Tetragonal Cu6TaNbSe8 from first principles

This crystal was derived from Cu6TaNbTe8 (P-42m; itself made from Cu3TaTe4 by substitution) by replacing Te by Se.

Method
PBEsol: plane-wave DFT (GPAW), gave the structure
HSE06: hybrid DFT (VASP), at the PBEsol geometry
PET-OMAD-S: machine-learned potential, relaxed for itself
MS2: meta-GGA DFT (GPAW), at the PBEsol geometry

Computing times, on virtual CPUs of a shared server
Method | k-points | One run
PBEsol (GPAW) | 5×5×2 | 2.3 min on 4 CPUs
MS2 (GPAW) | 5×5×2 | 5.9 min on 6 CPUs
HSE06 (VASP) | 3×3×1 | not given
PET-OMAD-S | n/a | under 1 s on 1 CPU
One run is the wall time to compute the 16-atom cell from scratch, at fixed geometry with those k-points, plus any analysis of its bands, orbitals and charges, which differs between methods.

The HSE06 k-mesh misses a band edge, which was reached by a step of 0.25 eV along the PBEsol bands.

Structure
The crystal is tetragonal (P-42m). Its primitive cell in POSCAR format:
Cu6TaNbSe8
1.0
0 -3.9634 3.9634
0 3.9634 3.9634
-11.2106 0 0
Cu Nb Se Ta
6 1 8 1
Direct
0.5 0 0
0 0 0.2497
0 0.5 0
0.5 0 0.5
0 0 0.7503
0 0.5 0.5
0 0 0
0.2517 0.2517 0.1258
0.7483 0.7483 0.1258
0.7481 0.2519 0.374
0.2519 0.7481 0.374
0.2519 0.2519 0.626
0.7481 0.7481 0.626
0.7483 0.2517 0.8742
0.2517 0.7483 0.8742
0 0 0.5

Properties
Band gap (eV): PBEsol gives 1.41, HSE06 gives 2.30, MS2 gives 1.58
Formation energy (eV/atom): PBEsol gives −0.487, PET-OMAD-S gives −0.485
Volume per atom (Å³): PBEsol gives 22.01, PET-OMAD-S gives 21.84
Bulk modulus (GPa): PET-OMAD-S gives 36
Harmonic-mean hole mass (m_e): PBEsol gives 0.58

In PBEsol the gap is indirect; the valence edge is mainly Cu d and Se p; the conduction edge is mainly Nb d and Cu d.

Stability
At 0 K, PET-OMAD-S finds no imaginary vibration in a supercell of 64 atoms.